Relaxed structures from a DFT study of interstitial Li in GaAs (F-43m)

They can include metastable forms, forms that only their symmetry keeps from distorting, and reference structures, such as a clean host or a free molecule. Many lattices were held, and may come from another functional.

A supercell with the defect (32 As, 32 Ga and 1 Li atoms, charge +1), relaxed in r2SCAN:
65
Lattice="0 11.3437 0 -11.3437 0 0 0 0 11.3437" pbc="T T T"
Li -8.508 0 0
Ga -5.619 0 0
Ga -0.054 0 0
Ga -2.837 2.837 0
Ga -8.508 2.889 0
Ga -5.671 5.671 0
Ga -0.002 5.671 0
Ga -8.508 8.454 0
Ga -2.837 8.506 0
As -9.951 1.444 1.443
As -4.245 1.427 1.426
As -7.081 4.263 1.426
As -1.424 4.26 1.412
As -9.934 7.082 1.426
As -4.248 7.085 1.412
As -7.064 9.901 1.443
As -1.426 9.918 1.426
Ga -2.836 0 2.838
Ga -5.669 2.839 2.84
Ga -8.508 5.671 2.838
Ga -2.837 5.672 2.841
Ga -0.004 8.503 2.84
Ga -8.509 0 2.889
Ga -0.038 2.873 2.874
Ga -5.635 8.47 2.874
As -7.081 1.427 4.261
As -1.424 1.414 4.259
As -9.92 4.26 4.259
As -4.252 4.256 4.254
As -7.094 7.085 4.259
As -1.419 7.089 4.254
As -9.934 9.918 4.261
As -4.248 9.931 4.259
Ga -5.671 0 5.672
Ga -0.002 0 5.672
Ga -8.508 2.837 5.672
Ga -2.837 2.84 5.672
Ga -5.668 5.672 5.672
Ga -0.005 5.672 5.672
Ga -8.508 8.506 5.672
Ga -2.837 8.503 5.672
As -9.934 1.427 7.081
As -4.248 1.414 7.083
As -7.095 4.26 7.083
As -1.419 4.256 7.088
As -9.92 7.085 7.083
As -4.252 7.089 7.088
As -7.081 9.918 7.081
As -1.424 9.931 7.083
Ga -8.508 0 8.455
Ga -2.837 0 8.507
Ga -0.005 2.839 8.504
Ga -5.635 2.873 8.471
Ga -8.508 5.671 8.507
Ga -2.837 5.672 8.504
Ga -5.669 8.503 8.504
Ga -0.038 8.47 8.471
As -7.064 1.444 9.899
As -1.426 1.427 9.916
As -9.934 4.263 9.916
As -4.247 4.26 9.93
As -7.081 7.082 9.916
As -1.424 7.085 9.93
As -9.951 9.901 9.9
As -4.245 9.918 9.916

A supercell with the defect (108 As, 108 Ga and 1 Li atoms, charge +1), relaxed in r2SCAN:
217
Lattice="0 17.0155 0 -17.0155 0 0 0 0 17.0155" pbc="T T T"
Ga -11.286 0.001 -0.001
Ga -5.672 0 0
Ga -0.059 0 0
Ga -2.847 2.84 0.002
Ga -14.179 2.894 -0.001
Ga -5.672 5.675 0
Ga -0.003 5.683 0.002
Ga -14.179 8.508 0
Ga -8.505 8.508 0
Ga -2.839 8.508 0
Ga -11.34 11.332 0.002
Ga -5.672 11.341 0
Ga -14.18 14.121 0
Ga -8.496 14.176 0.002
Ga -2.848 14.176 -0.002
Li -14.182 17.014 0.002
As -15.624 1.444 1.444
As -9.912 1.428 1.427
As -4.258 1.419 1.419
As -12.752 4.267 1.427
As -7.088 4.257 1.419
As -1.427 4.262 1.412
As -15.599 7.094 1.419
As -9.923 7.092 1.419
As -4.256 7.091 1.418
As -12.761 9.922 1.419
As -7.088 9.924 1.418
As -1.422 9.923 1.42
As -15.608 12.748 1.428
As -9.917 12.753 1.412
As -4.257 12.758 1.42
As -12.736 15.572 1.444
As -7.086 15.596 1.419
As -1.432 15.587 1.428
Ga -8.496 -0.002 2.839
Ga -2.848 0.002 2.84
Ga -11.339 2.841 2.84
Ga -5.673 2.839 2.838
Ga -14.181 5.683 2.839
Ga -8.506 5.674 2.837
Ga -2.842 5.678 2.84
Ga -11.341 8.507 2.838
Ga -5.672 8.508 2.838
Ga -0.003 8.508 2.839
Ga -14.178 11.332 2.84
Ga -8.502 11.337 2.84
Ga -2.838 11.341 2.837
Ga -5.671 14.177 2.839
Ga -0.006 14.174 2.841
Ga -14.18 0 2.895
Ga -0.041 2.877 2.877
Ga -11.303 14.138 2.877
As -12.752 1.428 4.267
As -7.088 1.419 4.257
As -1.427 1.412 4.263
As -15.592 4.262 4.263
As -9.923 4.256 4.256
As -4.256 4.255 4.255
As -12.76 7.092 4.257
As -7.09 7.09 4.255
As -1.42 7.091 4.256
As -15.6 9.923 4.257
As -9.925 9.924 4.255
As -4.255 9.925 4.255
As -12.768 12.753 4.263
As -7.089 12.76 4.256
As -1.421 12.758 4.257
As -15.608 15.587 4.268
As -9.917 15.603 4.263
As -4.257 15.596 4.257
Ga -11.34 -0.002 5.683
Ga -5.672 0 5.674
Ga -0.004 0.002 5.684
Ga -14.181 2.84 5.683
Ga -8.506 2.837 5.673
Ga -2.842 2.841 5.678
Ga -11.342 5.674 5.673
Ga -5.672 5.674 5.673
Ga -0.004 5.678 5.678
Ga -14.179 8.508 5.674
Ga -8.506 8.507 5.673
Ga -2.838 8.508 5.674
Ga -11.339 11.337 5.678
Ga -5.671 11.342 5.674
Ga -0.001 11.341 5.674
Ga -14.178 14.176 5.684
Ga -8.501 14.175 5.678
Ga -2.838 14.178 5.674
As -15.599 1.419 7.094
As -9.923 1.419 7.092
As -4.256 1.418 7.092
As -12.76 4.257 7.092
As -7.09 4.255 7.09
As -1.42 4.255 7.091
As -15.598 7.091 7.092
As -9.925 7.09 7.09
As -4.255 7.09 7.091
As -12.762 9.924 7.092
As -7.09 9.925 7.09
As -1.419 9.925 7.091
As -15.6 12.758 7.093
As -9.925 12.76 7.091
As -4.255 12.76 7.091
As -12.761 15.596 7.094
As -7.088 15.597 7.092
As -1.422 15.596 7.093
Ga -14.179 0 8.507
Ga -8.505 0 8.507
Ga -2.839 0 8.508
Ga -11.341 2.839 8.506
Ga -5.671 2.838 8.507
Ga -0.002 2.839 8.509
Ga -14.179 5.675 8.507
Ga -8.505 5.674 8.506
Ga -2.837 5.674 8.508
Ga -11.341 8.508 8.507
Ga -5.672 8.508 8.507
Ga -0.002 8.508 8.508
Ga -14.179 11.341 8.508
Ga -8.506 11.342 8.508
Ga -2.838 11.342 8.507
Ga -11.341 14.177 8.509
Ga -5.672 14.178 8.508
Ga -0.003 14.177 8.507
As -12.76 1.419 9.922
As -7.088 1.418 9.924
As -1.421 1.419 9.924
As -15.599 4.257 9.923
As -9.924 4.256 9.924
As -4.254 4.255 9.925
As -12.762 7.092 9.924
As -7.089 7.09 9.925
As -1.419 7.09 9.926
As -15.598 9.924 9.924
As -9.925 9.925 9.925
As -4.255 9.925 9.926
As -12.76 12.759 9.924
As -7.09 12.761 9.926
As -1.42 12.76 9.925
As -15.599 15.596 9.922
As -9.923 15.596 9.923
As -4.256 15.597 9.924
Ga -11.34 0.003 11.332
Ga -5.672 0 11.341
Ga -0.003 -0.002 11.332
Ga -14.177 2.84 11.332
Ga -8.501 2.841 11.336
Ga -2.837 2.837 11.342
Ga -11.339 5.679 11.336
Ga -5.67 5.674 11.341
Ga -0.001 5.674 11.342
Ga -14.179 8.508 11.341
Ga -8.505 8.509 11.341
Ga -2.837 8.507 11.342
Ga -11.342 11.342 11.342
Ga -5.672 11.342 11.342
Ga -0.004 11.337 11.337
Ga -14.181 14.176 11.332
Ga -8.506 14.179 11.342
Ga -2.842 14.175 11.337
As -15.607 1.428 12.748
As -12.752 15.588 12.748
As -9.916 1.413 12.752
As -4.256 1.419 12.759
As -12.767 4.263 12.752
As -7.088 4.256 12.76
As -1.42 4.256 12.759
As -15.599 7.092 12.759
As -9.924 7.092 12.76
As -4.254 7.09 12.761
As -12.76 9.924 12.759
As -7.09 9.925 12.761
As -1.42 9.924 12.761
As -15.592 12.753 12.753
As -9.923 12.759 12.759
As -4.256 12.76 12.761
As -7.088 15.596 12.759
As -1.427 15.603 12.753
Ga -14.179 0.001 14.122
Ga -11.301 2.878 14.137
Ga -0.041 14.138 14.138
Ga -8.496 0.003 14.175
Ga -2.847 -0.002 14.176
Ga -5.67 2.839 14.176
Ga -0.004 2.841 14.174
Ga -14.177 5.684 14.176
Ga -8.501 5.679 14.174
Ga -2.837 5.674 14.178
Ga -11.341 8.509 14.176
Ga -5.671 8.508 14.177
Ga -0.002 8.507 14.177
Ga -14.181 11.332 14.176
Ga -8.506 11.342 14.178
Ga -2.842 11.337 14.175
Ga -11.339 14.175 14.174
Ga -5.673 14.177 14.177
As -12.734 1.445 15.57
As -7.086 1.419 15.596
As -1.431 1.428 15.588
As -15.607 4.267 15.588
As -9.916 4.263 15.603
As -4.256 4.257 15.596
As -12.76 7.094 15.596
As -7.088 7.092 15.598
As -1.421 7.092 15.596
As -15.599 9.922 15.597
As -9.923 9.924 15.596
As -4.256 9.924 15.598
As -12.752 12.748 15.588
As -7.088 12.759 15.596
As -1.427 12.753 15.604
As -15.624 15.572 15.571
As -9.912 15.589 15.588
As -4.258 15.596 15.597
Ga -8.496 2.84 17.013
Ga -11.34 5.684 17.013
Ga -0.004 11.332 17.014

A supercell with the defect (32 As, 32 Ga and 1 Li atoms, charge +1), relaxed in HSE06 with r2SCAN's correction to the forces for the k-mesh:
65
Lattice="0 11.3332 0 -11.3332 0 0 0 0 11.3332" pbc="T T T"
Li -8.5 0 0
Ga -5.616 0 0
Ga -0.051 0 0
Ga -2.834 2.834 0
Ga -8.5 2.884 0
Ga -5.666 5.666 0
Ga -0.001 5.666 0
Ga -8.5 8.449 0
Ga -2.834 8.499 0
As -9.941 1.442 1.441
As -4.242 1.425 1.425
As -7.075 4.258 1.425
As -1.422 4.256 1.411
As -9.925 7.076 1.425
As -4.244 7.078 1.411
As -7.059 9.892 1.441
As -1.424 9.909 1.425
Ga -2.834 0 2.834
Ga -5.663 2.837 2.838
Ga -8.5 5.666 2.834
Ga -2.834 5.667 2.838
Ga -0.004 8.496 2.837
Ga -8.5 0 2.884
Ga -0.037 2.871 2.871
Ga -5.63 8.463 2.87
As -7.075 1.425 4.257
As -1.422 1.412 4.255
As -9.911 4.256 4.255
As -4.249 4.252 4.251
As -7.088 7.078 4.255
As -1.417 7.083 4.25
As -9.925 9.909 4.257
As -4.244 9.922 4.255
Ga -5.666 0 5.667
Ga -0.002 0 5.667
Ga -8.501 2.834 5.667
Ga -2.834 2.838 5.667
Ga -5.663 5.667 5.667
Ga -0.005 5.667 5.667
Ga -8.5 8.499 5.667
Ga -2.834 8.495 5.667
As -9.925 1.425 7.075
As -4.244 1.412 7.077
As -7.088 4.256 7.077
As -1.418 4.252 7.082
As -9.911 7.078 7.077
As -4.249 7.083 7.082
As -7.075 9.908 7.075
As -1.422 9.922 7.077
Ga -8.5 0 8.449
Ga -2.834 0 8.499
Ga -0.005 2.837 8.496
Ga -5.63 2.871 8.463
Ga -8.501 5.666 8.499
Ga -2.834 5.667 8.496
Ga -5.663 8.496 8.496
Ga -0.037 8.463 8.463
As -7.058 1.442 9.891
As -1.424 1.425 9.908
As -9.925 4.258 9.908
As -4.244 4.256 9.921
As -7.075 7.076 9.908
As -1.422 7.078 9.921
As -9.941 9.892 9.891
As -4.242 9.908 9.908

A supercell with the defect (32 As, 32 Ga and 1 Li atoms, charge +1), relaxed in PBEsol with r2SCAN's correction to the forces for the k-mesh:
65
Lattice="0 11.3667 0 -11.3667 0 0 0 0 11.3667" pbc="T T T"
Ga -5.636 0 0
Ga -0.048 0 0
Ga -2.842 2.841 0
Ga -8.525 2.889 0
Ga -5.684 5.683 0
Ga 0 5.683 0
Ga -8.525 8.477 0
Ga -2.842 8.526 0
Li -8.528 11.364 0.003
As -4.255 1.43 1.429
As -9.974 1.45 1.448
As -7.095 4.27 1.429
As -1.427 4.269 1.414
As -9.954 7.098 1.429
As -4.256 7.098 1.414
As -7.075 9.918 1.448
As -1.427 9.938 1.429
Ga -2.842 -0.001 2.841
Ga -5.68 2.846 2.846
Ga -8.526 5.683 2.841
Ga -2.842 5.683 2.846
Ga -0.004 8.521 2.846
Ga -8.525 0 2.89
Ga -0.041 2.881 2.882
Ga -5.644 8.485 2.882
As -7.095 1.43 4.269
As -1.428 1.415 4.269
As -9.939 4.27 4.269
As -4.261 4.265 4.263
As -7.111 7.098 4.269
As -1.422 7.104 4.263
As -9.954 9.938 4.269
As -4.256 9.953 4.269
Ga -5.684 0 5.684
Ga 0 -0.001 5.684
Ga -8.525 2.841 5.684
Ga -2.842 2.846 5.683
Ga -5.679 5.683 5.684
Ga -0.005 5.683 5.683
Ga -8.526 8.525 5.684
Ga -2.842 8.52 5.683
As -9.954 1.43 7.097
As -4.256 1.415 7.097
As -7.11 4.27 7.097
As -1.422 4.265 7.102
As -9.939 7.098 7.097
As -4.261 7.104 7.102
As -7.095 9.938 7.097
As -1.427 9.952 7.097
Ga -8.525 0 8.478
Ga -2.842 0 8.525
Ga -0.004 2.846 8.521
Ga -5.644 2.881 8.485
Ga -8.526 5.683 8.525
Ga -2.842 5.683 8.521
Ga -5.68 8.521 8.521
Ga -0.041 8.485 8.486
As -7.076 1.45 9.917
As -1.428 1.43 9.936
As -9.954 4.27 9.937
As -7.095 7.097 9.936
As -9.973 9.919 9.917
As -4.255 9.938 9.937
As -4.255 4.27 9.952
As -1.428 7.098 9.952
